CoRuP2 (P21/m)

The starting structure is a calculated one from the Open Quantum Materials Database.

How was it computed?
The geometry is from r2SCAN (VASP, 450 eV cutoff) under symmetry constraints. Values from PBEsol (GPAW) and the machine-learned potential MACE-MPA-0 follow a separate relaxation.

Computing times, on virtual CPUs of a shared AMD EPYC server
Method | k-points | One run
r2SCAN (VASP) | 8×12×7 | not given
r2SCAN (GPAW) | 8×12×7 | 8.2 min on 8 CPUs
PBEsol (GPAW) | 8×12×7 | 3.9 min on 8 CPUs
MACE-MPA-0 | n/a | under 1 s on 1 CPU
PBEsol+DMFT (w2dynamics) | 10×8×6 | not given
One run is the wall time to compute the 8-atom cell from scratch, at fixed geometry with those k-points, plus any analysis of its bands, orbitals and charges, which differs between methods. DMFT's k-points and times are for primitive cells, which can have fewer atoms, and one run covers its bands and all the iterations of its loop.

The properties listed below are for a state with no moment on Co. The formation energy's elemental references include orthorhombic P. The density of states is a broadened average over interpolated bands, and can be 20% or more from the value at the Fermi level itself.

Where are the atoms?
The crystal is monoclinic, P21/m (No. 11), with a = 5.193 Å, b = 3.331 Å, c = 5.797 Å, β = 90.1°. Its sites are P 2e (0.298, 1/4, 0.075), 2e (0.818, 1/4, 0.416); Co 2e (0.005, 1/4, 0.795); Ru 2e (0.508, 1/4, 0.705).

What does the calculation predict?
Formation energy (eV/atom): r2SCAN gives −0.564, PBEsol gives −0.658, MACE-MPA-0 gives −0.537
Volume per atom (Å³): r2SCAN gives 12.53, PBEsol gives 12.37, MACE-MPA-0 gives 12.67
Bulk modulus (GPa): MACE-MPA-0 gives 174
Density of states at E_F (states/eV per atom): r2SCAN gives 0.30, PBEsol gives 0.40

It has no band gap in r2SCAN, and the states at the Fermi level are mainly Ru d and Co d. Dynamical mean-field theory (PBEsol+DMFT in w2dynamics; U = 7.3 eV and J = 0.88 eV on Co d; U = 4.7 eV and J = 0.62 eV on Ru d; a static U of 2 eV on P p) describes the paramagnet at 600 K. Such results depend on U and J, and some true Mott insulators stay metals. The paramagnet is a Fermi liquid. It has a mass enhancement of 1.2 and no large unscreened d moment.

What is known of its stability?
At 0 K, MACE-MPA-0 finds it unstable, with imaginary vibration in a supercell of 32 atoms (down to 39i cm⁻¹).